Relaxed structures: Al2AsSb

In Al2AsSb, every Sb atom was replaced by P or Bi. Each began in the structure of Al2AsSb, and the atoms and the lattice relaxed within its symmetry.

Al2AsSb (R3m), relaxed in r2SCAN (our DFT code):
{"group": "R3m", "cell": {"a": 4.192, "c": 41.145}, "sites": [["Al", "3a", 0, 0, 0.2446], ["Al", "3a", 0, 0, 0.4999], ["Al", "3a", 0, 0, 0.7552], ["Al", "3a", 0, 0, 0.9999], ["As", "3a", 0, 0, 0.1847], ["As", "3a", 0, 0, 0.44], ["Sb", "3a", 0, 0, 0.6904], ["Sb", "3a", 0, 0, 0.9353]]}

Al2AsSb (R3m), relaxed in LDA (VASP):
{"group": "R3m", "cell": {"a": 4.163, "c": 40.859}, "sites": [["Al", "3a", 0, 0, 0.2445], ["Al", "3a", 0, 0, 0.5], ["Al", "3a", 0, 0, 0.7553], ["Al", "3a", 0, 0, 0.9999], ["As", "3a", 0, 0, 0.1846], ["As", "3a", 0, 0, 0.44], ["Sb", "3a", 0, 0, 0.6905], ["Sb", "3a", 0, 0, 0.9353]]}

Al2AsP (R3m), relaxed in r2SCAN (our DFT code):
{"group": "R3m", "cell": {"a": 3.944, "c": 38.644}, "sites": [["Al", "3a", 0, 0, 0], ["Al", "3a", 0, 0, 0.2523], ["Al", "3a", 0, 0, 0.5], ["Al", "3a", 0, 0, 0.7477], ["As", "3a", 0, 0, 0.5635], ["As", "3a", 0, 0, 0.8113], ["P", "3a", 0, 0, 0.0615], ["P", "3a", 0, 0, 0.3137]]}

Al2AsP (R3m), relaxed in LDA (VASP):
{"group": "R3m", "cell": {"a": 3.919, "c": 38.402}, "sites": [["Al", "3a", 0, 0, 0], ["Al", "3a", 0, 0, 0.2524], ["Al", "3a", 0, 0, 0.5], ["Al", "3a", 0, 0, 0.7476], ["As", "3a", 0, 0, 0.5635], ["As", "3a", 0, 0, 0.8112], ["P", "3a", 0, 0, 0.0615], ["P", "3a", 0, 0, 0.3138]]}

Al2AsBi (R3m), relaxed in r2SCAN (our DFT code):
{"group": "R3m", "cell": {"a": 4.251, "c": 41.833}, "sites": [["Al", "3a", 0, 0, 0.0002], ["Al", "3a", 0, 0, 0.2432], ["Al", "3a", 0, 0, 0.5001], ["Al", "3a", 0, 0, 0.7572], ["As", "3a", 0, 0, 0.5592], ["As", "3a", 0, 0, 0.8161], ["Bi", "3a", 0, 0, 0.0654], ["Bi", "3a", 0, 0, 0.3086]]}

Al2AsBi (R3m), relaxed in PBEsol (our DFT code):
{"group": "R3m", "cell": {"a": 4.245, "c": 41.781}, "sites": [["Al", "3a", 0, 0, 0.0002], ["Al", "3a", 0, 0, 0.2429], ["Al", "3a", 0, 0, 0.5001], ["Al", "3a", 0, 0, 0.7574], ["As", "3a", 0, 0, 0.5592], ["As", "3a", 0, 0, 0.8164], ["Bi", "3a", 0, 0, 0.0654], ["Bi", "3a", 0, 0, 0.3084]]}

Al2AsBi (R3m), held on the lattice of Al2AsSb, relaxed in r2SCAN (our DFT code):
{"group": "R3m", "cell": {"a": 4.192, "c": 41.145}, "sites": [["Al", "3a", 0, 0, 0.0002], ["Al", "3a", 0, 0, 0.243], ["Al", "3a", 0, 0, 0.5001], ["Al", "3a", 0, 0, 0.7573], ["As", "3a", 0, 0, 0.5593], ["As", "3a", 0, 0, 0.8164], ["Bi", "3a", 0, 0, 0.0653], ["Bi", "3a", 0, 0, 0.3084]]}

Al2AsBi (R3m), held on the lattice of Al2AsSb, relaxed in PBEsol (our DFT code):
{"group": "R3m", "cell": {"a": 4.184, "c": 41.051}, "sites": [["Al", "3a", 0, 0, 0.0002], ["Al", "3a", 0, 0, 0.2428], ["Al", "3a", 0, 0, 0.5], ["Al", "3a", 0, 0, 0.7575], ["As", "3a", 0, 0, 0.5594], ["As", "3a", 0, 0, 0.8167], ["Bi", "3a", 0, 0, 0.0653], ["Bi", "3a", 0, 0, 0.3082]]}
